ZrVSi2 (P21/m)

ZrVSi2 was derived from ZrTiSi2 (P21/m; itself made from TiSi by substitution) by replacing Ti by V.

Method
We optimised the atoms and lattice with plane-wave PBEsol in Quantum ESPRESSO, keeping the symmetry. We then ran r2SCAN (VASP) on the result. For comparison we relaxed it with the machine-learned potential PET-MAD-S 1.6.

Computing times, on virtual CPUs of a shared server
Method | k-points | One run
PBEsol (Quantum ESPRESSO) | 8×11×6 | 4.4 min on 8 CPUs
r2SCAN (VASP) | 8×11×6 | not given
PET-MAD-S 1.6 | n/a | under 1 s on 1 CPU
One run is the wall time to compute the 8-atom cell from scratch, at fixed geometry with those k-points, plus any analysis of its bands, orbitals and charges, which differs between methods.

The density of states is a broadened average over interpolated bands, and can be 20% or more from the value at the Fermi level itself.

Structure
data_ZrVSi2
_symmetry_space_group_name_H-M 'P21/m'
_symmetry_Int_Tables_number 11
_cell_length_a 5.056
_cell_length_b 3.683
_cell_length_c 6.524
_cell_angle_alpha 90
_cell_angle_beta 93.06
_cell_angle_gamma 90
loop_
_atom_site_label
_atom_site_fract_x
_atom_site_fract_y
_atom_site_fract_z
Si1 0.1612 0.25 0.4704
Si2 0.6371 0.75 0.054
V1 0.6341 0.25 0.3188
Zr1 0.1359 0.75 0.1795

Properties
Property | PBEsol | PET-MAD-S 1.6 | r2SCAN
Formation energy (eV/atom) | −0.652 | −0.624 | n/a
Volume per atom (Å³) | 15.17 | 15.33 | n/a
Bulk modulus (GPa) | n/a | 151 | n/a
Density of states at E_F (states/eV per atom) | 0.63 | n/a | 0.55

It has no band gap in PBEsol, and the states at the Fermi level are mainly V d.

Stability
At 0 K, PET-MAD-S 1.6 finds no imaginary vibration in a supercell of 64 atoms.